Computed properties of Cu2Mn2TeO6 (C2/m)

This crystal was derived from Ag2Ni2TeO6 (C2/m) by replacing Ag by Cu, then replacing Ni by Mn.

How was it computed?
r2SCAN: meta-GGA DFT (our DFT code), gave the structure
PBEsol: plane-wave DFT (our DFT code), relaxed for itself

Computing times, on virtual CPUs of a shared AMD EPYC server
Method | k-points | One run
r2SCAN (our DFT code) | 7×7×6 | 1.8 min on 2 CPUs
r2SCAN (VASP) | 7×7×6 | not given
PBEsol (our DFT code) | 7×7×6 | 2 min on 1 CPU
r2SCAN (our DFT code, second run) | 7×7×6 | 82 s on 2 CPUs
HSE06 (our DFT code) | 7×7×6 | 68 s on 16 CPUs
HSE06 (VASP) | 6×6×6 | not given
PBEsol+DMFT (w2dynamics) | 8×8×6 | not given
One run is the wall time to compute the 11-atom cell from scratch, at fixed geometry with those k-points, plus any analysis of its bands, orbitals and charges, which differs between methods. HSE06 (VASP) takes its exact exchange from every second k-point along each axis. DMFT's k-points and times are for primitive cells, which can have fewer atoms, and one run covers its bands and all the iterations of its loop.

An atom moved by 1.1 Å as the cell relaxed, so its bonds may not be those that it was built with. A machine-learned potential finds that this structure, once disturbed, distorts and gains at least 22 meV per atom. r2SCAN often misses the gap of magnetic compounds like this one. The formation energy's elemental references include antiferromagnetic fcc Mn. Bulk Cu2Mn2TeO6 was computed with parallel spins. At its relaxed geometry under PBEsol, the lower of two antiparallel starts ends about 45 meV per magnetic atom lower, so the moment, gap and stability given are not the ground state's.

Where are the atoms?
The crystal is monoclinic (C2/m). Its primitive cell in POSCAR format:
Cu2Mn2TeO6
1.0
2.8816 -4.6009 0.3052
2.8816 4.6009 0.3052
-2.1025 0 5.5396
O Mn Cu Te
6 2 2 1
Direct
0.3828 0.3828 0.6507
0.6172 0.6172 0.3493
0.9108 0.2856 0.316
0.0892 0.7144 0.684
0.7144 0.0892 0.684
0.2856 0.9108 0.316
0.6592 0.3408 0.5
0.3408 0.6592 0.5
0.8068 0.1932 0
0.1932 0.8068 0
0 0 0.5

What does the calculation predict?
Formation energy (eV/atom): r2SCAN gives −1.212, PBEsol gives −1.020
Spin moment per atom (μB): r2SCAN gives 0.73, PBEsol gives 0.73
Volume per atom (Å³): r2SCAN gives 13.89, PBEsol gives 13.71

It has no band gap in r2SCAN, and the states at the Fermi level are mainly O p and Cu d. Dynamical mean-field theory (PBEsol+DMFT in w2dynamics; U = 6.8 eV and J = 0.76 eV on Mn d; a static U of 8 eV on O p and 2 eV on Te p) describes the paramagnet at 600 K. Such results depend on U and J, and a gap is typically 0.6 eV off. The paramagnet is an insulator, whose states are 5% Mn d just below the gap and 55% just above. It has a gap of about 1.4 eV and unscreened d moments of up to 3.9 μB.

What is known of its stability?
At 0 K, the machine-learned potential PET-OMat-S finds it unstable, with imaginary vibration at the zone centre (down to 130i cm⁻¹).